Relaxed structures: Cd3ZnS2Se2

Films of Cd3ZnS2Se2 with (010) faces were cut to different thicknesses. Each has the bulk's composition, and bare surfaces. Indices refer to the conventional cell of the ordered crystal (Amm2). The in-plane lattice was held at the bulk's, and all atoms relaxed.

The (010) surface of Cd3ZnS2Se2 (Amm2), 5.3 Å film, relaxed in PBEsol (VASP):
8
Lattice="8.2053 0 0 0 3.926 0 0 0 18.045" pbc="T T F"
Se 7.184 1.963 6.611
Cd 0.401 0 7.222
S 2.047 0 9.022
S 5.289 0 9.022
Cd 3.663 1.963 9.022
Zn 6.652 1.963 9.022
Cd 0.401 0 10.823
Se 7.184 1.963 11.434

The (010) surface of Cd3ZnS2Se2 (Amm2), 10.5 Å film, relaxed in PBEsol (VASP):
16
Lattice="8.2053 0 0 0 3.926 0 0 0 23.3142" pbc="T T F"
Se 6.941 1.963 6.517
Cd 0.156 0 7.224
S 1.882 0 8.9
Zn 6.527 1.963 8.906
S 5.24 0 9.319
Cd 3.405 1.963 9.265
Se 7.503 1.963 11.201
Cd 1.167 0 11.399
Cd 5.27 0 11.915
Se 3.4 1.963 12.113
S 1.137 0 13.995
Cd 7.508 1.963 14.049
S 5.985 0 14.414
Zn 2.424 1.963 14.408
Cd 4.258 0 16.09
Se 2.838 1.963 16.797

The (010) surface of Cd3ZnS2Se2 (Amm2), 15.8 Å film, relaxed in PBEsol (VASP):
24
Lattice="8.2053 0 0 0 3.926 0 0 0 28.5835" pbc="T T F"
Se 6.858 1.963 6.55
Cd 0.111 0 7.173
S 1.824 0 8.859
Zn 6.554 1.963 8.965
Cd 3.358 1.963 9.118
S 5.201 0 9.302
Se 7.467 1.963 11.261
Cd 1.114 0 11.45
Cd 5.184 0 11.845
Se 3.208 1.963 11.981
S 1.09 0 14.292
S 5.767 0 14.292
Zn 2.489 1.963 14.292
Cd 7.357 1.963 14.292
Se 3.208 1.963 16.602
Cd 5.184 0 16.738
Cd 1.114 0 17.134
Se 7.467 1.963 17.322
S 5.201 0 19.282
Cd 3.358 1.963 19.465
Zn 6.554 1.963 19.619
S 1.824 0 19.725
Cd 0.111 0 21.41
Se 6.858 1.963 22.034
